Relaxed structures: CrVO4

The amount of Hf in CrVO4 was varied, by putting it in place of one V atom in cells of 36 and 24 atoms. In each cell the atoms and the lattice relaxed.

Hf substituting for V in CrVO4 (Cmcm), 16.7% Hf, spin-polarized, relaxed in r2SCAN (VASP):
{"group": "C2", "cell": {"a": 13.276, "b": 8.301, "c": 8.229, "beta": 111.99}, "sites": [["Cr", "4c", 0.0841, 0.9178, 0.9146], ["Cr", "4c", 0.0862, 0.4124, 0.4226], ["Cr", "4c", 0.2472, 0.915, 0.7433], ["Hf", "2a", 0, 0.5588, 0], ["O", "4c", 0.0737, 0.6492, 0.428], ["O", "4c", 0.0765, 0.3922, 0.6592], ["O", "4c", 0.0768, 0.9415, 0.1522], ["O", "4c", 0.082, 0.6992, 0.9183], ["O", "4c", 0.0866, 0.8981, 0.6744], ["O", "4c", 0.0942, 0.1559, 0.909], ["O", "4c", 0.0943, 0.1782, 0.411], ["O", "4c", 0.0975, 0.4266, 0.1954], ["O", "4c", 0.2404, 0.1509, 0.7597], ["O", "4c", 0.2427, 0.1801, 0.2635], ["O", "4c", 0.2462, 0.8994, 0.9869], ["O", "4c", 0.2478, 0.4342, 0.4968], ["V", "2b", 0, 0.7715, 0.5], ["V", "4c", 0.166, 0.0604, 0.3313], ["V", "4c", 0.1685, 0.2738, 0.8356]]}

Hf substituting for V in CrVO4 (Cmcm), 16.7% Hf, spin-polarized, relaxed in PBE (Quantum ESPRESSO):
{"group": "C2", "cell": {"a": 13.4, "b": 8.432, "c": 8.292, "beta": 112.34}, "sites": [["Cr", "4c", 0.0839, 0.9179, 0.9145], ["Cr", "4c", 0.0863, 0.4123, 0.4226], ["Cr", "4c", 0.2471, 0.9149, 0.743], ["Hf", "2a", 0, 0.5614, 0], ["O", "4c", 0.0727, 0.6448, 0.4293], ["O", "4c", 0.076, 0.3893, 0.6578], ["O", "4c", 0.0763, 0.9456, 0.1512], ["O", "4c", 0.0807, 0.7029, 0.9194], ["O", "4c", 0.0872, 0.8948, 0.6748], ["O", "4c", 0.0955, 0.153, 0.9072], ["O", "4c", 0.0956, 0.1824, 0.41], ["O", "4c", 0.0982, 0.4282, 0.1968], ["O", "4c", 0.2394, 0.1468, 0.7605], ["O", "4c", 0.2417, 0.1841, 0.2648], ["O", "4c", 0.2458, 0.8965, 0.9858], ["O", "4c", 0.2473, 0.4374, 0.4961], ["V", "2b", 0, 0.7679, 0.5], ["V", "4c", 0.1661, 0.0636, 0.3314], ["V", "4c", 0.1688, 0.2709, 0.8352]]}

Hf substituting for V in CrVO4 (Cmcm), 25% Hf, spin-polarized, relaxed in r2SCAN (VASP):
{"group": "Imm2", "cell": {"a": 5.618, "b": 11.997, "c": 8.372}, "sites": [["Cr", "4d", 0, 0.1242, 0.0069], ["Cr", "4d", 0, 0.3732, 0.9982], ["Hf", "2b", 0, 0.5, 0.3538], ["O", "4c", 0.2192, 0, 0.9946], ["O", "4c", 0.2306, 0.5, 0.9744], ["O", "4d", 0, 0.1116, 0.2397], ["O", "4d", 0, 0.1369, 0.77], ["O", "4d", 0, 0.3574, 0.7616], ["O", "4d", 0, 0.3765, 0.2149], ["O", "8e", 0.2379, 0.2497, 0.0198], ["V", "2a", 0, 0, 0.3568], ["V", "4d", 0, 0.246, 0.6449]]}

Hf substituting for V in CrVO4 (Cmcm), 25% Hf, spin-polarized, relaxed in PBE (Quantum ESPRESSO):
{"group": "Imm2", "cell": {"a": 5.646, "b": 12.125, "c": 8.499}, "sites": [["Cr", "4d", 0, 0.1242, 0.0071], ["Cr", "4d", 0, 0.3733, 0.9982], ["Hf", "2b", 0, 0.5, 0.3518], ["O", "4c", 0.2174, 0, 0.9928], ["O", "4c", 0.2293, 0.5, 0.9707], ["O", "4d", 0, 0.11, 0.2358], ["O", "4d", 0, 0.1384, 0.7739], ["O", "4d", 0, 0.3554, 0.7646], ["O", "4d", 0, 0.3786, 0.211], ["O", "8e", 0.2365, 0.2495, 0.0227], ["V", "2a", 0, 0, 0.3538], ["V", "4d", 0, 0.2457, 0.6477]]}
